YGa4AlN6 (P3m1)

YGa4AlN6 was modelled from InGa4AlN6 (P3m1; itself made from GaN by substitution) by replacing In by Y.

How was it computed?
We optimised the atoms and lattice with plane-wave PBE in VASP, keeping the symmetry. We then ran the hybrid PBE0@PBE (GPAW) on the result. For comparison we relaxed it with the machine-learned potential PET-OMAD-S.

Computing times, on virtual CPUs of a shared server
Method | k-points | One run
PBE (VASP) | 12×12×2 | not given
r2SCAN+rVV10 (VASP) | 12×12×2 | not given
PBE0@PBE (GPAW) | 7×7×1 | 2.2 min on 4 CPUs
PET-OMAD-S | n/a | under 1 s on 1 CPU
One run is the wall time to compute the 12-atom cell from scratch, at fixed geometry with those k-points, plus any analysis of its bands, orbitals and charges, which differs between methods.

Where are the atoms?
{"space_group": "P3m1 (No. 156)", "abc_angstrom": [3.284, 3.284, 16.153], "angles": [90, 90, 120], "sites": [["N", "1b", 0.3333, 0.6667, 0.2795], ["N", "1a", 0, 0, 0.1181], ["N", "1b", 0.3333, 0.6667, 0.643], ["N", "1a", 0, 0, 0.4383], ["N", "1b", 0.3333, 0.6667, 0.9664], ["N", "1a", 0, 0, 0.8056], ["Al", "1a", 0, 0, 0.9999], ["Ga", "1b", 0.3333, 0.6667, 0.1567], ["Ga", "1a", 0, 0, 0.3173], ["Ga", "1a", 0, 0, 0.6828], ["Ga", "1b", 0.3333, 0.6667, 0.8434], ["Y", "1b", 0.3333, 0.6667, 0.499]]}

What does the calculation predict?
Band gap (eV): PBE gives 1.77, PBE0@PBE gives 3.53
Formation energy (eV/atom): PBE gives −0.688, PET-OMAD-S gives −0.818
Volume per atom (Å³): PBE gives 12.57, PET-OMAD-S gives 12.21
Harmonic-mean electron mass (m_e): PBE gives 0.188

In PBE the gap is nearly direct; the valence edge is mainly N p; the conduction edge is mainly N s and Ga s.

What is known of its stability?
At 0 K, PET-OMAD-S finds it unstable, with imaginary vibration at the zone centre (down to 28i cm⁻¹).